Crystal record: Hf9Ta2NbO3 (P-3m1)

Hf9Ta2NbO3 was derived from Hf3NbO (Pm-3m) by replacing 66.7% of the Nb by Ta in an ordered pattern.

How was it computed?
r2SCAN: meta-GGA DFT (VASP), gave the structure
PBEsol: plane-wave DFT (Quantum ESPRESSO), relaxed for itself
SevenNet-l3i5: machine-learned potential, relaxed for itself

Computing times, on virtual CPUs of a shared Intel Xeon server
Method | k-points | One run
r2SCAN (VASP) | 6×6×4 | not given
r2SCAN (GPAW) | 6×6×4 | 13 min on 8 CPUs
PBEsol (Quantum ESPRESSO) | 6×6×4 | not given
OFR2 (VASP) | 6×6×4 | not given
SevenNet-l3i5 | n/a | 1 s on 1 CPU
PBEsol+DMFT (w2dynamics) | 6×6×4 | not given
One run is the wall time to compute the 15-atom cell from scratch, at fixed geometry with those k-points, plus any analysis of its bands, orbitals and charges, which differs between methods. DMFT's k-points and times are for primitive cells, which can have fewer atoms, and one run covers its bands and all the iterations of its loop.

A machine-learned potential finds that this structure, once disturbed, distorts and gains at least 9 meV per atom. The density of states is a broadened average over interpolated bands, and can be 20% or more from the value at the Fermi level itself.

Where are the atoms?
data_Hf9Ta2NbO3
_symmetry_space_group_name_H-M 'P-3m1'
_symmetry_Int_Tables_number 164
_cell_length_a 6.26
_cell_length_b 6.26
_cell_length_c 7.672
_cell_angle_alpha 90
_cell_angle_beta 90
_cell_angle_gamma 120
loop_
_atom_site_label
_atom_site_fract_x
_atom_site_fract_y
_atom_site_fract_z
O1 0 0 0.5
O2 0.3333 0.6667 0.1664
Ta1 0.6667 0.3333 0.3325
Nb1 0 0 0
Hf1 0.1671 0.3342 0.3343
Hf2 0 0.5 0

What does the calculation predict?
Property | r2SCAN | PBEsol | SevenNet-l3i5
Formation energy (eV/atom) | −1.132 | −1.068 | −0.818
Volume per atom (Å³) | 17.36 | 17.04 | 17.44
Bulk modulus (GPa) | n/a | n/a | 174
Density of states within 0.4 eV of E_F (states/eV per atom) | 0.54 | 0.66 | n/a

It has no band gap in r2SCAN. Dynamical mean-field theory (PBEsol+DMFT in w2dynamics; U = 3.1 eV and J = 0.48 eV on Nb d; a static U of 8 eV on O p) describes the paramagnet at 600 K. Such results depend on U and J, and some true Mott insulators stay metals. The paramagnet is a Fermi liquid. It has a mass enhancement of 1.0 and no large unscreened d moment.

What is known of its stability?
At 0 K, SevenNet-l3i5 finds it unstable, with imaginary vibration at the zone centre (down to 43i cm⁻¹).